Crystal record: MnGe2SSe2 (Imm2)

MnGe2SSe2 was modelled from SnGe2SSe2 (Imm2; itself made from GeSe by substitution) by replacing Sn by Mn.

Method
r2SCAN: meta-GGA DFT (VASP), gave the structure
HSE06: hybrid DFT (VASP), at the r2SCAN geometry
PBEsol: plane-wave DFT (GPAW), relaxed for itself

Computing times, on virtual CPUs of a shared AMD EPYC server
Method | k-points | One run
r2SCAN (VASP) | 9×9×9 | not given
r2SCAN (GPAW) | 9×9×9 | 18 min on 8 CPUs
PBEsol (GPAW) | 9×9×9 | 4.9 min on 8 CPUs
revPBE0 (VASP) | 4×4×4 | not given
HSE06 (VASP) | 8×8×8 | not given
One run is the wall time to compute the 6-atom cell from scratch, at fixed geometry with those k-points, plus any analysis of its bands, orbitals and charges, which differs between methods. HSE06 (VASP) takes its exact exchange from every second k-point along each axis. Semilocal runs correct the energies, forces and stresses of revPBE0 (VASP) for a coarse k-mesh, and a single run's time leaves them out.

A machine-learned potential finds that this structure, once disturbed, distorts and gains at least 17 meV per atom. The HSE06 k-mesh misses a band edge, which was reached by a step of 0.55 eV along the r2SCAN bands. The formation energy's elemental references include antiferromagnetic fcc Mn and the S8 molecule. The spins were started parallel, and another order may lie lower.

Structure
data_MnGe2SSe2
_symmetry_space_group_name_H-M 'Imm2'
_symmetry_Int_Tables_number 44
_cell_length_a 3.888
_cell_length_b 5.483
_cell_length_c 11.754
_cell_angle_alpha 90
_cell_angle_beta 90
_cell_angle_gamma 90
loop_
_atom_site_label
_atom_site_fract_x
_atom_site_fract_y
_atom_site_fract_z
S1 0.5 0 0.4856
Ge1 0 0 0.0048
Ge2 0 0 0.6684
Se1 0.5 0 0.1683
Se2 0 0.5 0.3247
Mn1 0 0 0.3482

Properties
Method | Band gap (eV) | Formation energy (eV/atom) | Spin moment per atom (μB) | Volume per atom (Å³)
r2SCAN | 0.28 | −0.395 | 0.83 | 20.88
HSE06 | 0.65 | n/a | 0.83 | n/a
PBEsol | 0.00 | −0.255 | 0.83 | 19.79

The r2SCAN gap is so narrow that the bands may be crossed or inverted.

Stability
At 0 K, the machine-learned potential MACE-MPA-0 finds it unstable, with imaginary vibration at the zone centre (down to 104i cm⁻¹).